Trigonal La2RhSe from first principles

The starting structure is a calculated one from the Alexandria database (agm003181927).

How was it computed?
The DFT code relaxed the cell in r2SCAN, with the DFT code's soft PAW datasets, plane waves to 500 eV, Gaussian smearing of 0.1 eV. A copy was also relaxed with the hybrid HSE06.

Computing times, on virtual CPUs of a shared Intel Xeon server
Method | k-points | One run
r2SCAN | 12×12×12 | 2.1 min on 1 CPU
r2SCAN+SOC | 12×12×12 | 2.7 min on 2 CPUs
HSE06 | 10×10×10 | 55 s on 12 CPUs
One run is the wall time to compute the 4-atom cell from scratch, at fixed geometry with those k-points, plus any analysis of its bands, orbitals and charges, which differs between methods.

The plasma energy is the unscreened one, from the bands' slopes on the Fermi surface, which was sampled on a fine grid of its own, and not on the k-mesh. It is not the plasmon's energy, which is shifted by transitions between bands. Among metals that have been measured, Drude fits to optical data mostly come within 10% of such values for simple and noble metals. They are up to about 40% lower for transition metals and their compounds, and lower still for strongly correlated ones. The mean over directions is a root mean square. The resistivity is only the part that phonons cause in a perfect, ordered crystal, by the Boltzmann equation with harmonic phonons and no thermal expansion. In tests, half of 74 compounds measured 1.1 to 2 times r2SCAN's value, or 1.2 to 2.1 times PBEsol's, in part from their defects. A quarter measured more, carbides often several times as much, and a few about a third less than was computed. The mean over directions is the inverse of the mean conductivity, and is near a polycrystal's value. HSE06 tends to make a metal's bands too wide and its moments too large, so a GGA is often nearer to measurement.

Where are the atoms?
data_La2RhSe
_symmetry_space_group_name_H-M 'R-3m'
_symmetry_Int_Tables_number 166
_cell_length_a 4.182
_cell_length_b 4.182
_cell_length_c 22.014
_cell_angle_alpha 90
_cell_angle_beta 90
_cell_angle_gamma 120
loop_
_atom_site_label
_atom_site_fract_x
_atom_site_fract_y
_atom_site_fract_z
Se1 0 0 0.5
Rh1 0 0 0
La1 0 0 0.2582

What does the calculation predict?
Method | Formation energy (eV/atom) | Volume per atom (Å³) | Resistivity from phonons at 300 K (mean over directions), in μΩ cm | Drude plasma energy (mean over directions), in eV
r2SCAN | −1.476 | 27.78 | 41.9 | 3.56
HSE06 | −1.494 | 27.59 | n/a | n/a

It has no band gap in r2SCAN. It has none in HSE06 either. PBEsol in a DFT program disagrees on the resistivity from phonons at 300 K (mean over directions), giving 30.2 μΩ cm.

What is known of its stability?
At 0 K, r2SCAN finds no imaginary vibration in a supercell of 256 atoms.